Computed properties of GaIn3As2BiSb (Cm)

This crystal was modelled from GaAl3As2Sb2 (Cm; itself made from AlAs by substitution) by replacing 50% of the Sb by Bi in an ordered pattern, then replacing Al by In.

Method
Structure relaxed by r2SCAN in our DFT code. Relaxed separately: PBEsol (our DFT code), the machine-learned potential PET-OMat-S and the hybrid PBEsol0 (our DFT code).

Computing times, on virtual CPUs of a shared AMD EPYC server
Method | k-points | One run
r2SCAN (our DFT code) | 7×7×4 | 3.3 min on 1 CPU
PBEsol (our DFT code) | 7×7×4 | 1.8 min on 1 CPU
SCAN (VASP) | 7×7×4 | not given
mTASK (VASP) | 7×7×4 | not given
HSE06 (our DFT code) | 7×7×4 | 75 s on 8 CPUs
PBEsol0 (our DFT code) | 4×4×2 | 76 s on 2 CPUs
PET-OMat-S | n/a | under 1 s on 1 CPU
One run is the wall time to compute the 8-atom cell from scratch, at fixed geometry with those k-points, plus any analysis of its bands, orbitals and charges, which differs between methods. Semilocal runs correct the energies, forces and stresses of PBEsol0 (our DFT code) for a coarse k-mesh, and a single run's time leaves them out.

PBEsol0 is a global hybrid on PBEsol.

Structure
The crystal is monoclinic (Cm). Its primitive cell in JSON:
{"lattice_angstrom": [[7.3575, -2.2132, 0.0028], [7.3575, 2.2132, 0.0028], [-1.3349, 0.0, 7.5935]], "species": ["In", "In", "In", "Ga", "As", "As", "Bi", "Sb"], "fractional": [[0.0131, 0.0131, 0.0076], [0.5037, 0.5037, 0.4972], [0.2407, 0.2407, 0.7406], [0.7421, 0.7421, 0.2529], [0.0585, 0.0585, 0.6843], [0.572, 0.572, 0.1931], [0.8129, 0.8129, 0.9522], [0.3071, 0.3071, 0.4221]]}

Properties
Property | Method and value
Formation energy (eV/atom) | r2SCAN gives −0.247, PBEsol gives −0.090, PET-OMat-S gives −0.128
Volume per atom (Å³) | r2SCAN gives 30.91, PBEsol gives 30.54, PET-OMat-S gives 32.22, PBEsol0 gives 29.78
Bulk modulus (GPa) | PET-OMat-S gives 41
Highest TO phonon at Γ (cm⁻¹) | r2SCAN gives 236, PBEsol gives 235, PET-OMat-S gives 223

It has no band gap in r2SCAN. It has none in HSE06 either.

Stability
At 0 K, r2SCAN finds no imaginary vibration at the zone centre.